Relaxed structures: Hf3S4Te2

One point defect at a time was put into Hf3S4Te2: Te-on-Hf antisite (3-fold site); H interstitial. The perfect cell has 36 atoms. Its lattice was held, and the atoms relaxed.

A neutral Te-on-Hf antisite (3-fold site) in Hf3S4Te2 (P-3m1), 36-atom cell, relaxed in r2SCAN+D3(BJ):
{"group": "P3m1", "cell": {"a": 7.456, "c": 18.691}, "sites": [["Hf", "1b", "1/3", "2/3", 0.1517], ["Hf", "1b", "1/3", "2/3", 0.4992], ["Hf", "3d", 0.3254, 0.1627, 0.8556], ["Hf", "3d", 0.3327, 0.1664, 0.499], ["Hf", "3d", 0.3333, 0.1667, 0.1519], ["S", "1a", 0, 0, 0.0817], ["S", "1a", 0, 0, 0.4242], ["S", "1c", "2/3", "1/3", 0.5738], ["S", "1c", "2/3", "1/3", 0.9219], ["S", "3d", 0.1623, 0.3247, 0.9227], ["S", "3d", 0.1665, 0.3331, 0.5739], ["S", "3d", 0.5, 0, 0.4246], ["S", "3d", 0.5001, 0.0002, 0.0816], ["Te", "1a", 0, 0, 0.7507], ["Te", "1b", "1/3", "2/3", 0.8228], ["Te", "1c", "2/3", "1/3", 0.2537], ["Te", "3d", 0.1668, 0.3335, 0.2536], ["Te", "3d", 0.5128, 0.0257, 0.744]]}

A neutral Te-on-Hf antisite (3-fold site) in Hf3S4Te2 (P-3m1), 36-atom cell, relaxed in rVV10:
{"group": "P3m1", "cell": {"a": 7.537, "c": 18.633}, "sites": [["Hf", "1a", 0, 0, 0.1514], ["Hf", "1a", 0, 0, 0.4991], ["Hf", "3d", 0, 0.5, 0.1517], ["Hf", "3d", 0.5004, 0.0008, 0.4988], ["Hf", "3d", 0.5041, 0.0082, 0.8563], ["S", "1b", "1/3", "2/3", 0.5749], ["S", "1b", "1/3", "2/3", 0.923], ["S", "1c", "2/3", "1/3", 0.0807], ["S", "1c", "2/3", "1/3", 0.4228], ["S", "3d", 0.1667, 0.3333, 0.4233], ["S", "3d", 0.1668, 0.3335, 0.0804], ["S", "3d", 0.3336, 0.1668, 0.5751], ["S", "3d", 0.3437, 0.1718, 0.9245], ["Te", "1a", 0, 0, 0.8214], ["Te", "1b", "1/3", "2/3", 0.2559], ["Te", "1c", "2/3", "1/3", 0.7486], ["Te", "3d", 0.1804, 0.3609, 0.7414], ["Te", "3d", 0.3331, 0.1665, 0.2558]]}

A neutral H interstitial in Hf3S4Te2 (P-3m1), 36-atom cell, relaxed in r2SCAN+D3(BJ):
37
Lattice="3.728 -6.457 0 3.728 6.457 0 0 0 18.6911" pbc="T T T"
S 5.603 1.075 1.45
S 3.71 4.354 1.45
S 3.71 -2.137 1.453
S 1.845 1.091 1.507
Hf 5.602 -3.194 2.778
Hf 3.74 0.03 2.778
Hf 7.425 0.008 2.844
Hf 5.565 3.239 2.755
H 0.78 0.476 4.585
Te 3.676 -4.143 4.747
Te 1.956 -1.163 4.747
Te 5.603 -1.044 4.712
Te 3.685 2.153 4.681
S 3.716 -2.133 7.93
S 1.85 1.094 7.918
S 5.578 1.096 7.924
S 3.716 4.322 7.924
Hf 5.58 -3.21 9.325
Hf 3.715 0.02 9.325
Hf 7.442 0.018 9.324
Hf 5.578 3.247 9.329
S 3.716 -4.287 10.719
S 1.851 -1.056 10.719
S 5.579 -1.057 10.719
S 3.714 2.17 10.721
Te 3.719 -2.131 13.934
Te 1.855 1.097 13.934
Te 5.583 1.098 13.934
Te 3.719 4.325 13.934
Hf 3.72 -6.436 15.836
Hf 1.855 -3.208 15.836
Hf 5.583 -3.207 15.835
Hf 3.719 0.021 15.835
S 3.719 -4.284 17.156
S 1.855 -1.055 17.156
S 5.583 -1.056 17.154
S 3.719 2.173 17.157

A neutral H interstitial in Hf3S4Te2 (P-3m1), 36-atom cell, relaxed in rVV10:
37
Lattice="3.7685 -6.5273 0 3.7685 6.5273 0 0 0 18.6326" pbc="T T T"
S 3.75 -2.16 1.424
S 5.661 1.087 1.417
S 3.749 4.398 1.417
S 1.865 1.103 1.476
Hf 5.627 3.275 2.732
Hf 5.662 -3.234 2.76
Hf 3.776 0.033 2.76
Hf 7.493 0.001 2.824
H 0.795 0.485 4.567
Te 5.669 -1.052 4.736
Te 3.718 2.173 4.704
Te 3.708 -4.18 4.771
Te 1.98 -1.186 4.771
S 3.759 -2.155 7.885
S 1.872 1.107 7.871
S 5.64 1.109 7.877
S 3.758 4.369 7.877
Hf 1.873 -3.244 9.303
Hf 5.643 -3.244 9.299
Hf 3.758 0.022 9.299
Hf 7.524 0.019 9.296
S 3.759 -4.333 10.711
S 1.872 -1.066 10.711
S 5.642 -1.067 10.712
S 3.756 2.195 10.714
Te 3.759 -2.155 13.854
Te 1.875 1.109 13.854
Te 5.644 1.109 13.854
Te 3.76 4.372 13.854
Hf 3.76 -6.506 15.793
Hf 1.875 -3.243 15.793
Hf 5.643 -3.243 15.792
Hf 3.759 0.021 15.792
S 3.76 -4.331 17.126
S 1.875 -1.066 17.126
S 5.643 -1.067 17.124
S 3.759 2.197 17.127
